Crystal record: ZnSnBi2 (Pmmn)

ZnSnBi2 was built from HgSnBi2 (Pmmn) by replacing Hg by Zn.

r2SCAN: meta-GGA DFT (VASP), gave the structure
HSE06: hybrid DFT (VASP), at the r2SCAN geometry
PBEsol: plane-wave DFT (VASP), relaxed for itself
MACE-MPA-0: machine-learned potential, relaxed for itself

Computing times, on virtual CPUs of a shared Intel Xeon server
Method | k-points | One run
r2SCAN (VASP) | 12×7×4 | 2.8 min on 12 CPUs
PBEsol (VASP) | 12×7×4 | 3.6 min on 2 CPUs
HSE06 (VASP) | 10×6×4 | 69 min on 16 CPUs
MACE-MPA-0 | n/a | under 1 s on 1 CPU
One run is the wall time to compute the 8-atom cell from scratch, at fixed geometry with those k-points, plus any analysis of its bands, orbitals and charges, which differs between methods. HSE06 (VASP) takes its exact exchange from every second k-point along each axis.

A machine-learned potential finds that this structure, once disturbed, distorts and gains at least 15 meV per atom. HSE06 tends to make a metal's bands too wide and its moments too large, so a GGA is often nearer to measurement. The density of states is a broadened average over interpolated bands, and can be 20% or more from the value at the Fermi level itself.

Formation energy (eV/atom): r2SCAN gives 0.188, PBEsol gives 0.105, MACE-MPA-0 gives 0.098
Volume per atom (Å³): r2SCAN gives 27.50, PBEsol gives 26.54, MACE-MPA-0 gives 28.23
Density of states at E_F (states/eV per atom): r2SCAN gives 0.45, HSE06 gives 0.38, PBEsol gives 0.47

It has no band gap in r2SCAN. It has none in HSE06 either.

At 0 K, MACE-MPA-0 finds a vibration that is very soft or unstable. In r2SCAN it is unstable against its elements.

Orthorhombic, Pmmn (No. 59, origin choice 1), with a = 3.413 Å, b = 6.084 Å, c = 10.593 Å
Sn 2a (0, 0, 0.6156)
Zn 2a (0, 0, 0.1139)
Bi 2b (0, 1/2, 0.1154), 2b (1/2, 0, 0.3470)